Computed properties of In3Sn4 (C2/m)

This crystal was built from Au3Sn4 (C2/m) by replacing Au by In.

We optimised the atoms and lattice with plane-wave PBEsol in VASP, keeping the symmetry. We then ran the hybrid HSE06 (VASP) on the result. For comparison we relaxed it with the machine-learned potential PET-OMAD-S and r2SCAN (VASP).

Computing times, on virtual CPUs of a shared AMD EPYC server
Method | k-points | One run
PBEsol (VASP) | 10×10×4 | 3.1 min on 6 CPUs
OFR2 (VASP) | 10×10×4 | 4.7 min on 8 CPUs
r2SCAN (VASP) | 10×10×4 | 3.8 min on 16 CPUs
HSE06 (VASP) | 8×8×4 | 47 min on 16 CPUs
PET-OMAD-S | n/a | under 1 s on 1 CPU
One run is the wall time to compute the 7-atom cell from scratch, at fixed geometry with those k-points, plus any analysis of its bands, orbitals and charges, which differs between methods. HSE06 (VASP) takes its exact exchange from every second k-point along each axis.

The cell's proportions changed by 29% as it relaxed. HSE06 tends to make a metal's bands too wide and its moments too large, so a GGA is often nearer to measurement. The density of states is a broadened average over interpolated bands, and can be 20% or more from the value at the Fermi level itself.

Method | Formation energy (eV/atom) | Volume per atom (Å³) | Bulk modulus (GPa) | Density of states at E_F (states/eV per atom)
PBEsol | 0.070 | 28.48 | n/a | 0.52
HSE06 | n/a | n/a | n/a | 0.42
PET-OMAD-S | 0.079 | 28.47 | 42 | n/a
r2SCAN | 0.119 | 29.21 | n/a | 0.51

It has no band gap in PBEsol, and the states at the Fermi level are mainly Sn p and In p. It has none in HSE06 either.

At 0 K, PET-OMAD-S finds a vibration that is very soft or unstable. In PBEsol it is unstable against its elements.

The crystal is monoclinic, C2/m (No. 12), with a = 7.772 Å, b = 4.412 Å, c = 11.934 Å, β = 102.9°. Its sites are Sn 4i (0.190, 0, 0.5733), 4i (0.377, 0, 0.1409); In 2a (0, 0, 0), 4i (0.094, 0, 0.2822).